FeNbTe3 (P21/m)

The starting structure is that of FeTaTe3 (P2_1/m), with Ta replaced by Nb.

VASP relaxed the cell in PBE+D3(BJ), with PBE PAW potentials (Fe, Nb_sv, Te), a 450 eV cutoff, Gaussian smearing of 0.1 eV.

Computing times, on virtual CPUs of a shared server
Method | k-points | One run
PBE+D3(BJ) (VASP) | 5×9×4 | 3.9 min on 8 CPUs
One run is the wall time to compute the 10-atom cell from scratch, at fixed geometry with those k-points, plus any analysis of its bands, orbitals and charges, which differs between methods.

The density of states is a broadened average over interpolated bands, and can be 20% or more from the value at the Fermi level itself. Bulk FeNbTe3 was computed with parallel spins. At its relaxed geometry under PBE+D3(BJ), the lower of two antiparallel starts ends within 15 meV per magnetic atom, so the true order is left open.

Monoclinic, P21/m (No. 11), with a = 7.340 Å, b = 3.429 Å, c = 10.043 Å, β = 109.5°
Fe 2e (0.112, 1/4, 0.0856)
Nb 2e (0.331, 3/4, 0.3011)
Te 2e (0.268, 1/4, 0.5075), 2e (0.071, 1/4, 0.8184), 2e (0.480, 1/4, 0.1508)

Property | PBE+D3(BJ)
Formation energy (eV/atom) | −0.290
Spin moment per atom (μB) | 0.36
Volume per atom (Å³) | 23.82
Density of states at E_F (states/eV per atom) | 0.48

It has no band gap in PBE+D3(BJ), and the states at the Fermi level are mainly Fe d, Te p and Nb d.